Relaxed structures: Bi4Se3

In Bi4Se3, one Bi atom in 16 (3-fold site) was replaced by Si, P or W. All runs used one cell of 28 atoms, in which the atoms and the lattice relaxed.

Si substituting for Bi (3-fold site) in Bi4Se3 (R-3m), 1 in 16, relaxed in r2SCAN+rVV10:
{"group": "R3m", "cell": {"a": 8.497, "c": 40.633}, "sites": [["Bi", "3a", 0, 0, 0.1456], ["Bi", "3a", 0, 0, 0.2864], ["Bi", "3a", 0, 0, 0.7119], ["Bi", "9b", 0.0052, 0.5026, 0.8559], ["Bi", "9b", 0.1673, 0.3345, 0.6208], ["Bi", "9b", 0.1676, 0.3351, 0.0459], ["Bi", "9b", 0.1716, 0.3432, 0.4818], ["Se", "3a", 0, 0, 0.0003], ["Se", "3a", 0, 0, 0.4173], ["Se", "3a", 0, 0, 0.5839], ["Se", "9b", 0.0002, 0.5001, 0.416], ["Se", "9b", 0.0012, 0.5006, 0.9996], ["Se", "9b", 0.0031, 0.5015, 0.583], ["Si", "3a", 0, 0, 0.8453]]}

Si substituting for Bi (3-fold site) in Bi4Se3 (R-3m), 1 in 16, relaxed in rVV10:
{"group": "R3m", "cell": {"a": 8.673, "c": 40.608}, "sites": [["Bi", "3a", 0, 0, 0.2873], ["Bi", "3a", 0, 0, 0.7142], ["Bi", "3a", 0, 0, 0.8551], ["Bi", "9b", 0.0013, 0.5007, 0.7133], ["Bi", "9b", 0.0023, 0.5011, 0.2866], ["Bi", "9b", 0.0123, 0.5062, 0.852], ["Bi", "9b", 0.1689, 0.3378, 0.4773], ["Se", "3a", 0, 0, 0.4176], ["Se", "3a", 0, 0, 0.5809], ["Se", "3a", 0, 0, 0.9996], ["Se", "9b", 0, 0.5, 0.5825], ["Se", "9b", 0.1673, 0.3346, 0.3337], ["Se", "9b", 0.1681, 0.3363, 0.7517], ["Si", "3a", 0, 0, 0.1535]]}

P substituting for Bi (3-fold site) in Bi4Se3 (R-3m), 1 in 16, relaxed in r2SCAN+rVV10:
{"group": "R3m", "cell": {"a": 8.469, "c": 40.736}, "sites": [["Bi", "3a", 0, 0, 0.146], ["Bi", "3a", 0, 0, 0.2866], ["Bi", "3a", 0, 0, 0.7122], ["Bi", "9b", 0.0024, 0.5012, 0.8555], ["Bi", "9b", 0.1673, 0.3346, 0.046], ["Bi", "9b", 0.1673, 0.3347, 0.6206], ["Bi", "9b", 0.1748, 0.3496, 0.4807], ["P", "3a", 0, 0, 0.847], ["Se", "3a", 0, 0, 0.0003], ["Se", "3a", 0, 0, 0.4172], ["Se", "3a", 0, 0, 0.5838], ["Se", "9b", 0.0013, 0.5006, 0.4164], ["Se", "9b", 0.0021, 0.5011, 0], ["Se", "9b", 0.0026, 0.5013, 0.5831]]}

P substituting for Bi (3-fold site) in Bi4Se3 (R-3m), 1 in 16, relaxed in rVV10:
{"group": "R3m", "cell": {"a": 8.66, "c": 40.556}, "sites": [["Bi", "3a", 0, 0, 0.2871], ["Bi", "3a", 0, 0, 0.7142], ["Bi", "3a", 0, 0, 0.8547], ["Bi", "9b", 0.0016, 0.5008, 0.2866], ["Bi", "9b", 0.0016, 0.5008, 0.7135], ["Bi", "9b", 0.0175, 0.5087, 0.8529], ["Bi", "9b", 0.168, 0.336, 0.4775], ["P", "3a", 0, 0, 0.1526], ["Se", "3a", 0, 0, 0.4177], ["Se", "3a", 0, 0, 0.5811], ["Se", "3a", 0, 0, 0.9996], ["Se", "9b", 0.1674, 0.3347, 0.9154], ["Se", "9b", 0.1678, 0.3355, 0.3333], ["Se", "9b", 0.1678, 0.3357, 0.7518]]}

W substituting for Bi (3-fold site) in Bi4Se3 (R-3m), 1 in 16, spin-polarized, relaxed in r2SCAN+rVV10:
{"group": "R3m", "cell": {"a": 8.634, "c": 38.621}, "sites": [["Bi", "3a", 0, 0, 0.2869], ["Bi", "3a", 0, 0, 0.7134], ["Bi", "3a", 0, 0, 0.8552], ["Bi", "9b", 0.0046, 0.5023, 0.7146], ["Bi", "9b", 0.0051, 0.5025, 0.2864], ["Bi", "9b", 0.0391, 0.5195, 0.8482], ["Bi", "9b", 0.1667, 0.3335, 0.4787], ["Se", "3a", 0, 0, 0.4175], ["Se", "3a", 0, 0, 0.5813], ["Se", "3a", 0, 0, 0.9997], ["Se", "9b", 0.1728, 0.3456, 0.9163], ["Se", "9b", 0.1794, 0.3588, 0.337], ["Se", "9b", 0.1865, 0.373, 0.7565], ["W", "3a", 0, 0, 0.1329]]}

W substituting for Bi (3-fold site) in Bi4Se3 (R-3m), 1 in 16, spin-polarized, relaxed in rVV10:
{"group": "R3m", "cell": {"a": 8.793, "c": 38.953}, "sites": [["Bi", "3a", 0, 0, 0.1444], ["Bi", "3a", 0, 0, 0.2864], ["Bi", "3a", 0, 0, 0.7133], ["Bi", "9b", 0, 0.5, 0.8549], ["Bi", "9b", 0.1683, 0.3367, 0.6188], ["Bi", "9b", 0.1691, 0.3382, 0.0477], ["Bi", "9b", 0.1869, 0.3739, 0.4846], ["Se", "3a", 0, 0, 0.0005], ["Se", "3a", 0, 0, 0.4201], ["Se", "3a", 0, 0, 0.5817], ["Se", "9b", 0.0103, 0.5051, 0.4181], ["Se", "9b", 0.0214, 0.5107, 0.9964], ["Se", "9b", 0.0403, 0.5201, 0.5753], ["W", "3a", 0, 0, 0.8665]]}
